Monoclinic Tl2H4AsPO8 from first principles

This crystal was modelled from KH2PO4 (Fdd2) by replacing K by Cs, then replacing 50% of the P by As in an ordered pattern, then replacing Cs by Tl.

r2SCAN: meta-GGA DFT (VASP), gave the structure
HSE06: hybrid DFT (VASP), at the r2SCAN geometry

Computing times, on virtual CPUs of a shared Intel Xeon server
Method | k-points | One run
r2SCAN (VASP) | 5×5×5 | not given
r2SCAN (GPAW) | 5×5×5 | 28 min on 8 CPUs
mBJ (VASP) | 5×5×5 | not given
TASK (VASP) | 5×5×5 | not given
DD-r2SCANH (VASP) | 3×3×3 | not given
HSE06 (VASP) | 3×3×3 | not given
HSE06+BSE (VASP) | 4×4×4 | not given
One run is the wall time to compute the 16-atom cell from scratch, at fixed geometry with those k-points, plus any analysis of its bands, orbitals and charges, which differs between methods. One run of DD-r2SCANH (VASP) leaves out the run for its permittivity. The time of a method with +BSE in its name includes its semilocal bands and screening, but not the run whose gap it borrows.

Spin-orbit coupling is left out of the properties listed below, though the crystal holds Tl. The formation energy's elemental references include orthorhombic P.

The crystal is monoclinic (C2). Its primitive cell in fractional coordinates:
a, b, c = 6.524, 6.621, 7.697 Å; α, β, γ = 53.57°, 54.75°, 71.5°
H 0.1493 0.6027 0.4748
H 0.6027 0.1493 0.7733
H 0.4921 0.7857 0.6449
H 0.7857 0.4921 0.0773
O 0.4662 0.2822 0.7824
O 0.2822 0.4662 0.4691
O 0.7863 0.4972 0.94
O 0.4972 0.7863 0.7765
O 0.4809 0.7953 0.4537
O 0.7953 0.4809 0.2702
O 0.9597 0.7974 0.4779
O 0.7974 0.9597 0.7651
As 0.5155 0.5155 0.4845
P 0.7687 0.7687 0.7313
Tl 0.9884 0.9884 0.0116
Tl 0.2366 0.2366 0.2634

Property | Method and value
Band gap (eV) | r2SCAN gives 4.72, HSE06 gives 5.57
Formation energy (eV/atom) | r2SCAN gives −1.453
Volume per atom (Å³) | r2SCAN gives 13.64
Harmonic-mean electron mass (m_e) | r2SCAN gives 1.441

In r2SCAN the gap is indirect; the valence edge is mainly O p and Tl s. PBEsol in the program VASP disagrees on the harmonic-mean electron mass, giving 2.137 m_e. The machine-learned potential MACE-MPA-0 disagrees on the volume per atom, giving 14.78 Å³. Excitons were added by the Bethe-Salpeter equation (HSE06+BSE, in VASP), on PBEsol bands moved rigidly to the gap of HSE06. In tests, such excitons' binding energies lay up to 35% above those of published calculations. The ions are held still. In a polar crystal their screening weakens the real binding, at times severalfold if it is well under 1 eV. The equation's k-mesh and limited bands can put its refractive index 5% off, or 10% near the absorption edge. HSE06's gap is often 1 to 3 eV too narrow in a wide-gap crystal, and about 1 eV in a thin film, which puts the excitons too low by as much, and an index up to 15% too high. In HSE06+BSE, the lowest direct exciton's binding energy is 1.46 eV, the lowest bright exciton's energy is 4.23 eV and the mean refractive index at 589 nm is 1.94. The binding energy counts from the smallest direct gap, and that exciton is bright.

At 0 K, the machine-learned potential MACE-MPA-0 finds no imaginary vibration in a supercell of 64 atoms.